Relaxed structures: Ba3ZrCr2O9

One point defect at a time was put into Ba3ZrCr2O9: Ba vacancy (site 1 of 2); Ba vacancy (site 2 of 2); H interstitial. The perfect cell has 30 atoms. Its lattice was held, and the atoms relaxed.

Ba3ZrCr2O9 (P-3m1), spin-polarized, relaxed in r2SCAN:
{"group": "P-3m1", "cell": {"a": 5.66, "c": 6.947}, "sites": [["Ba", "1a", 0, 0, 0], ["Ba", "2d", "1/3", "2/3", 0.6741], ["Cr", "2d", "1/3", "2/3", 0.1594], ["O", "3e", 0, 0.5, 0], ["O", "6i", 0.1738, 0.3476, 0.3238], ["Zr", "1b", 0, 0, 0.5]]}

Ba3ZrCr2O9 (P-3m1), spin-polarized, relaxed in PBEsol:
{"group": "P-3m1", "cell": {"a": 5.615, "c": 6.894}, "sites": [["Ba", "1a", 0, 0, 0], ["Ba", "2d", "1/3", "2/3", 0.6746], ["Cr", "2d", "1/3", "2/3", 0.1588], ["O", "3e", 0, 0.5, 0], ["O", "6i", 0.1741, 0.3483, 0.3233], ["Zr", "1b", 0, 0, 0.5]]}

A neutral Ba vacancy (site 1 of 2) in Ba3ZrCr2O9 (P-3m1), 30-atom cell, spin-polarized, relaxed in r2SCAN:
{"group": "P-3m1", "cell": {"a": 5.66, "c": 13.893}, "sites": [["Ba", "1b", 0, 0, 0.5], ["Ba", "2d", "1/3", "2/3", 0.158], ["Ba", "2d", "1/3", "2/3", 0.664], ["Cr", "2d", "1/3", "2/3", 0.4158], ["Cr", "2d", "1/3", "2/3", 0.926], ["O", "3e", 0, 0.5, 0], ["O", "3f", 0, 0.5, 0.5], ["O", "6i", 0.1753, 0.3506, 0.3376], ["O", "6i", 0.1779, 0.3558, 0.8386], ["Zr", "2c", 0, 0, 0.2363]]}

A neutral Ba vacancy (site 1 of 2) in Ba3ZrCr2O9 (P-3m1), 30-atom cell, spin-polarized, relaxed in PBEsol:
{"group": "P-3m1", "cell": {"a": 5.615, "c": 13.788}, "sites": [["Ba", "1b", 0, 0, 0.5], ["Ba", "2d", "1/3", "2/3", 0.1575], ["Ba", "2d", "1/3", "2/3", 0.6644], ["Cr", "2d", "1/3", "2/3", 0.4169], ["Cr", "2d", "1/3", "2/3", 0.9263], ["O", "3e", 0, 0.5, 0], ["O", "3f", 0, 0.5, 0.5], ["O", "6i", 0.175, 0.3501, 0.3379], ["O", "6i", 0.1784, 0.3567, 0.8388], ["Zr", "2c", 0, 0, 0.2376]]}

A neutral Ba vacancy (site 2 of 2) in Ba3ZrCr2O9 (P-3m1), 30-atom cell, spin-polarized, relaxed in r2SCAN:
29
Lattice="5.66 0 0 -2.83 4.9017 0 0 0 13.8932" pbc="T T T"
Ba 0 0 0.018
Cr 2.83 1.634 1.407
O 1.495 0.863 2.194
O 4.165 0.863 2.194
O 2.83 3.176 2.194
Zr 0 0 3.546
Ba 2.83 1.634 4.722
O 0 1.67 4.71
O -1.384 4.067 4.71
O 1.384 4.067 4.71
Cr 0 3.268 5.794
O 2.83 0.019 6.942
O 1.432 2.441 6.942
O 4.228 2.441 6.942
Ba 0 0 6.98
Cr 2.83 1.634 8.051
O 1.485 0.857 9.189
O 4.175 0.857 9.189
O 2.83 3.187 9.189
Ba 0 3.268 9.228
Zr 0 0 10.455
Ba 2.83 1.634 11.573
O 0 1.702 11.632
O -1.356 4.051 11.632
O 1.356 4.051 11.632
Cr 0 3.268 12.963
O -1.327 2.502 13.765
O 1.327 2.502 13.765
O 0 4.8 13.765

A neutral Ba vacancy (site 2 of 2) in Ba3ZrCr2O9 (P-3m1), 30-atom cell, spin-polarized, relaxed in PBEsol:
29
Lattice="5.615 0 0 -2.8075 4.8627 0 0 0 13.7876" pbc="T T T"
Ba 0 0 0.038
Cr 2.808 1.621 1.263
O 1.486 0.858 2.199
O 4.129 0.858 2.199
O 2.808 3.147 2.199
Zr 0 0 3.401
Ba 2.808 1.621 4.612
O 0 1.678 4.696
O -1.354 4.024 4.696
O 1.354 4.024 4.696
Cr 0 3.242 5.712
Ba 0 0 6.901
O 2.808 0.014 6.888
O 1.416 2.424 6.888
O 4.199 2.424 6.888
Cr 2.808 1.621 7.974
O 1.476 0.852 9.104
O 4.139 0.852 9.104
O 2.808 3.159 9.104
Ba 0 3.242 9.153
Zr 0 0 10.39
Ba 2.808 1.621 11.529
O 0 1.689 11.562
O -1.345 4.018 11.562
O 1.345 4.018 11.562
Cr 0 3.242 12.866
O -1.357 2.459 13.724
O 1.357 2.459 13.724
O 0 4.808 13.724

A neutral H interstitial in Ba3ZrCr2O9 (P-3m1), 30-atom cell, spin-polarized, relaxed in r2SCAN (doubtful: the cell's symmetry or starting geometry may have kept it from a lower structure):
{"group": "C2/m", "cell": {"a": 9.803, "b": 5.66, "c": 13.893, "beta": 90.0}, "sites": [["Ba", "4i", 0.0077, 0, 0.7519], ["Ba", "4i", 0.1651, 0.5, 0.0869], ["Ba", "4i", 0.1857, 0.5, 0.5973], ["Cr", "4i", 0.161, 0.5, 0.3285], ["Cr", "4i", 0.1686, 0.5, 0.832], ["H", "2d", 0, 0.5, 0.5], ["O", "4i", 0.0073, 0.5, 0.7507], ["O", "4i", 0.1742, 0, 0.087], ["O", "4i", 0.1762, 0, 0.5868], ["O", "8j", 0.0768, 0.2748, 0.4163], ["O", "8j", 0.0875, 0.2587, 0.9122], ["O", "8j", 0.2423, 0.249, 0.2498], ["Zr", "2a", 0, 0, 0], ["Zr", "2c", 0, 0, 0.5]]}

A neutral H interstitial in Ba3ZrCr2O9 (P-3m1), 30-atom cell, spin-polarized, relaxed in PBEsol (doubtful: the cell's symmetry or starting geometry may have kept it from a lower structure):
{"group": "C2/m", "cell": {"a": 9.725, "b": 5.615, "c": 13.788, "beta": 90.0}, "sites": [["Ba", "4i", 0.0066, 0, 0.7516], ["Ba", "4i", 0.1652, 0.5, 0.0873], ["Ba", "4i", 0.1842, 0.5, 0.597], ["Cr", "4i", 0.1621, 0.5, 0.3281], ["Cr", "4i", 0.1682, 0.5, 0.8319], ["H", "2d", 0, 0.5, 0.5], ["O", "4i", 0.0054, 0.5, 0.7501], ["O", "4i", 0.1735, 0, 0.0876], ["O", "4i", 0.1757, 0, 0.5874], ["O", "8j", 0.079, 0.2738, 0.4153], ["O", "8j", 0.088, 0.2597, 0.9119], ["O", "8j", 0.2434, 0.2507, 0.2499], ["Zr", "2a", 0, 0, 0], ["Zr", "2c", 0, 0, 0.5]]}
